LaCrCl3F3 (Fmm2)

LaCrCl3F3 was built from LaCrF6 (Fm-3m) by replacing 50% of the F by Cl in an ordered pattern.

How was it computed?
HSE06: hybrid DFT (our DFT code), gave the structure
r2SCAN: meta-GGA DFT (our DFT code), relaxed for itself
optB86b-vdW+U+SOC: plane-wave DFT (VASP; U = 3.5 eV on Cr d), at the HSE06 geometry

Computing times, on virtual CPUs of a shared AMD EPYC server
Method | k-points | One run
HSE06 (our DFT code) | 5×5×5 | 1.7 min on 4 CPUs
HSE06 (VASP) | 3×3×3 | not given
r2SCAN (our DFT code) | 5×5×5 | 1.9 min on 1 CPU
optB86b-vdW+U+SOC (VASP) | 5×5×5 | not given
r2SCAN+rVV10 (our DFT code) | 5×5×5 | 69 s on 1 CPU
RS-DDH (our DFT code) | 3×3×3 | 1.7 min on 1 CPU
PBEsol+DMFT (w2dynamics) | 6×6×6 | not given
One run is the wall time to compute the 8-atom cell from scratch, at fixed geometry with those k-points, plus any analysis of its bands, orbitals and charges, which differs between methods. One run of RS-DDH (our DFT code) leaves out the run for its permittivity. Semilocal runs correct the energies, forces and stresses of HSE06 (VASP) for a coarse k-mesh, and a single run's time leaves them out. DMFT's k-points and times are for primitive cells, which can have fewer atoms, and one run covers its bands and all the iterations of its loop.

The cell's proportions changed by 22% as it relaxed. A machine-learned potential finds that this structure, once disturbed, distorts and gains at least 20 meV per atom. Bulk LaCrCl3F3 was computed with parallel spins. At its relaxed geometry under PBEsol, the lower of two antiparallel starts ends within 15 meV per magnetic atom, so the true order is left open.

Where are the atoms?
The crystal is orthorhombic (Fmm2). Its primitive cell in extended XYZ format, in Å:
8
Lattice="0 4.16 4.6899 5.1245 0 4.6899 5.1245 4.16 0" pbc="T T T"
Cl 2.771 4.16 4.551
Cl 7.477 4.16 4.551
Cl 5.124 4.16 6.898
F 5.124 2.255 4.615
F 5.124 6.065 4.615
F 5.124 4.16 2.653
Cr 5.124 4.16 4.593
La 5.124 4.16 0.355

What is known of its stability?
At 0 K, PBEsol in our DFT code finds it unstable, with imaginary vibration at the zone centre (down to 47i cm⁻¹).

What does the calculation predict?
Property | HSE06 | r2SCAN | optB86b-vdW+U+SOC
Band gap (eV) | 3.68 | 2.48 | 2.13
Formation energy (eV/atom) | −2.776 | −2.850 | n/a
Spin moment per atom (μB) | 0.38 | 0.38 | 0.37
Volume per atom (Å³) | 24.99 | 24.98 | n/a

In HSE06 the valence edge is mainly Cl p; the conduction edge is mainly Cr d. The hybrid RS-DDH in our DFT code disagrees on the band gap, giving 5.01 eV. mBJ in the program VASP has no result, as it failed a test of convergence. Dynamical mean-field theory (PBEsol+DMFT in w2dynamics; U = 5.7 eV and J = 0.7 eV on Cr d; a static U of 4 eV on Cl p and 12 eV on F p; no 4f states) describes the paramagnet at 600 K. Such results depend on U and J. The paramagnet is an insulator, but the Monte Carlo doesn't settle the size of its gap. It has unscreened d moments of up to 3.0 μB.